Relaxed structures: FeBi2PbO6

In FeBi2PbO6, every Fe atom was replaced by Cu, Zn or Sn. Each began in the structure of FeBi2PbO6, and the atoms and the lattice relaxed within its symmetry.

FeBi2PbO6 (R3), spin-polarized, relaxed in PBEsol (VASP):
{"group": "R3", "cell": {"a": 5.724, "c": 29.744}, "sites": [["Bi", "3a", 0, 0, 0.1095], ["Bi", "3a", 0, 0, 0.5007], ["Bi", "3a", 0, 0, 0.6101], ["Bi", "3a", 0, 0, 0.8677], ["Fe", "3a", 0, 0, 0.2569], ["Fe", "3a", 0, 0, 0.7621], ["O", "9b", 0.0088, 0.414, 0.8899], ["O", "9b", 0.0228, 0.4301, 0.3966], ["O", "9b", 0.0942, 0.7057, 0.9613], ["O", "9b", 0.0985, 0.7026, 0.4708], ["Pb", "3a", 0, 0, 0.366], ["Pb", "3a", 0, 0, 0.9984]]}

ZnBi2PbO6 (R3), relaxed in PBEsol (VASP):
{"group": "R3", "cell": {"a": 5.81, "c": 28.948}, "sites": [["Bi", "3a", 0, 0, 0.1098], ["Bi", "3a", 0, 0, 0.5057], ["Bi", "3a", 0, 0, 0.6162], ["Bi", "3a", 0, 0, 0.8643], ["O", "9b", 0.08, 0.7178, 0.968], ["O", "9b", 0.0877, 0.3627, 0.2224], ["O", "9b", 0.1039, 0.7425, 0.4728], ["O", "9b", 0.1102, 0.3602, 0.7236], ["Pb", "3a", 0, 0, 0.0007], ["Pb", "3a", 0, 0, 0.3669], ["Zn", "3a", 0, 0, 0.2542], ["Zn", "3a", 0, 0, 0.749]]}

SnBi2PbO6 (R3), relaxed in PBEsol (VASP):
{"group": "R3", "cell": {"a": 5.954, "c": 30.931}, "sites": [["Bi", "3a", 0, 0, 0.1375], ["Bi", "3a", 0, 0, 0.3911], ["Bi", "3a", 0, 0, 0.4982], ["Bi", "3a", 0, 0, 0.8924], ["O", "9b", 0.0034, 0.3994, 0.1113], ["O", "9b", 0.0035, 0.7327, 0.7005], ["O", "9b", 0.0069, 0.418, 0.6042], ["O", "9b", 0.0303, 0.7557, 0.1928], ["Pb", "3a", 0, 0, 0.0027], ["Pb", "3a", 0, 0, 0.6384], ["Sn", "3a", 0, 0, 0.2411], ["Sn", "3a", 0, 0, 0.745]]}

SnBi2PbO6 (R3), held on the lattice of FeBi2PbO6, relaxed in PBEsol (VASP):
{"group": "R3", "cell": {"a": 5.723, "c": 29.759}, "sites": [["Bi", "3a", 0, 0, 0.1221], ["Bi", "3a", 0, 0, 0.3926], ["Bi", "3a", 0, 0, 0.5074], ["Bi", "3a", 0, 0, 0.8905], ["O", "9b", 0.0001, 0.5888, 0.3819], ["O", "9b", 0.0145, 0.3664, 0.9308], ["O", "9b", 0.035, 0.4341, 0.1158], ["O", "9b", 0.0929, 0.717, 0.8503], ["Pb", "3a", 0, 0, 0.0009], ["Pb", "3a", 0, 0, 0.638], ["Sn", "3a", 0, 0, 0.232], ["Sn", "3a", 0, 0, 0.7528]]}
